Computed properties of Au2In7Sn (P1)

This crystal was derived from AuSn4 (Aea2) by replacing 87.5% of the Sn by In in an ordered pattern.

How was it computed?
The geometry is from r2SCAN (500 eV cutoff). Values from PBEsol and the machine-learned potential PET-OMat-S follow a separate relaxation.

Computing times, on virtual CPUs of a shared AMD EPYC server
Method | k-points | One run
r2SCAN | 5×6×6 | 3.2 min on 2 CPUs
PBEsol | 5×6×6 | 3.6 min on 1 CPU
r2SCAN+SOC | 5×6×6 | 7.7 min on 6 CPUs
HSE06 | 5×6×6 | 2.7 min on 8 CPUs
HISS | 5×6×6 | 2.8 min on 8 CPUs
PET-OMat-S | n/a | under 1 s on 1 CPU
One run is the wall time to compute the 10-atom cell from scratch, at fixed geometry with those k-points, plus any analysis of its bands, orbitals and charges, which differs between methods.

The density of states is a broadened average over interpolated bands, and can be 20% or more from the value at the Fermi level itself.

Where are the atoms?
The crystal is triclinic (P1). Its primitive cell in POSCAR format:
Au2In7Sn
1.0
6.4357 0.0335 0.0201
0.0344 3.133 6.1551
0.0008 -3.1581 6.1723
In Sn Au
7 1 2
Direct
0.8194 0.7996 0.4454
0.1797 0.4472 0.8038
0.6797 0.3062 0.9491
0.3202 0.9464 0.3053
0.8226 0.174 0.5367
0.1806 0.5356 0.1779
0.6786 0.6845 0.0376
0.3177 0.0441 0.6774
0 0.9925 0.9932
0.5015 0.4896 0.4933

What is known of its stability?
At 0 K, r2SCAN finds no imaginary vibration at the zone centre.

What does the calculation predict?
Property | Method and value
Formation energy (eV/atom) | r2SCAN gives −0.146, PBEsol gives −0.127, PET-OMat-S gives −0.130
Volume per atom (Å³) | r2SCAN gives 24.95, PBEsol gives 24.32, PET-OMat-S gives 26.01
Bulk modulus (GPa) | PBEsol gives 56, PET-OMat-S gives 48
Density of states within 0.4 eV of E_F (states/eV per atom) | r2SCAN gives 0.36, PBEsol gives 0.37

It has no band gap in r2SCAN. It has none in HSE06 or HISS either. With 6×7×7 k-points in place of 5×6×6, r2SCAN gives a density of states within 0.4 eV of E_F of 0.39 states/eV per atom.